Relaxed structures: Ge3SiC2

Hydrostatic pressure was applied to Ge3SiC2. The atoms and the lattice relaxed at each pressure.

Ge3SiC2 (P3m1), unstable to distortion according to a learned potential, relaxed in r2SCAN (VASP):
{"group": "P3m1", "cell": {"a": 3.646, "c": 8.691}, "sites": [["C", "1a", 0, 0, 0.0144], ["C", "1c", "2/3", "1/3", 0.066], ["Ge", "1a", 0, 0, 0.7896], ["Ge", "1b", "1/3", "2/3", 0.41], ["Ge", "1c", "2/3", "1/3", 0.2891], ["Si", "1b", "1/3", "2/3", 0.6808]]}

Ge3SiC2 (P3m1), unstable to distortion according to a learned potential, relaxed in PBEsol (GPAW):
{"group": "P3m1", "cell": {"a": 3.607, "c": 8.788}, "sites": [["C", "1a", 0, 0, 0.0169], ["C", "1c", "2/3", "1/3", 0.0633], ["Ge", "1a", 0, 0, 0.7938], ["Ge", "1b", "1/3", "2/3", 0.4114], ["Ge", "1c", "2/3", "1/3", 0.2849], ["Si", "1b", "1/3", "2/3", 0.6797]]}

Ge3SiC2 (P3m1), at 4 GPa, relaxed in r2SCAN (VASP):
{"group": "P3m1", "cell": {"a": 3.585, "c": 8.634}, "sites": [["C", "1a", 0, 0, 0.0153], ["C", "1c", "2/3", "1/3", 0.0651], ["Ge", "1a", 0, 0, 0.7909], ["Ge", "1b", "1/3", "2/3", 0.411], ["Ge", "1c", "2/3", "1/3", 0.2879], ["Si", "1b", "1/3", "2/3", 0.6799]]}

Ge3SiC2 (P3m1), at 4 GPa, relaxed in PBEsol (GPAW):
{"group": "P3m1", "cell": {"a": 3.539, "c": 8.748}, "sites": [["C", "1a", 0, 0, 0.0182], ["C", "1c", "2/3", "1/3", 0.062], ["Ge", "1a", 0, 0, 0.7957], ["Ge", "1b", "1/3", "2/3", 0.4124], ["Ge", "1c", "2/3", "1/3", 0.2832], ["Si", "1b", "1/3", "2/3", 0.6785]]}

Ge3SiC2 (P3m1), at 8 GPa, relaxed in r2SCAN (VASP):
{"group": "P3m1", "cell": {"a": 3.531, "c": 8.59}, "sites": [["C", "1a", 0, 0, 0.0162], ["C", "1c", "2/3", "1/3", 0.0641], ["Ge", "1a", 0, 0, 0.7922], ["Ge", "1b", "1/3", "2/3", 0.4118], ["Ge", "1c", "2/3", "1/3", 0.2866], ["Si", "1b", "1/3", "2/3", 0.679]]}

Ge3SiC2 (P3m1), at 8 GPa, relaxed in PBEsol (GPAW):
{"group": "P3m1", "cell": {"a": 3.479, "c": 8.721}, "sites": [["C", "1a", 0, 0, 0.0193], ["C", "1c", "2/3", "1/3", 0.0609], ["Ge", "1a", 0, 0, 0.7976], ["Ge", "1b", "1/3", "2/3", 0.4133], ["Ge", "1c", "2/3", "1/3", 0.2814], ["Si", "1b", "1/3", "2/3", 0.6774]]}
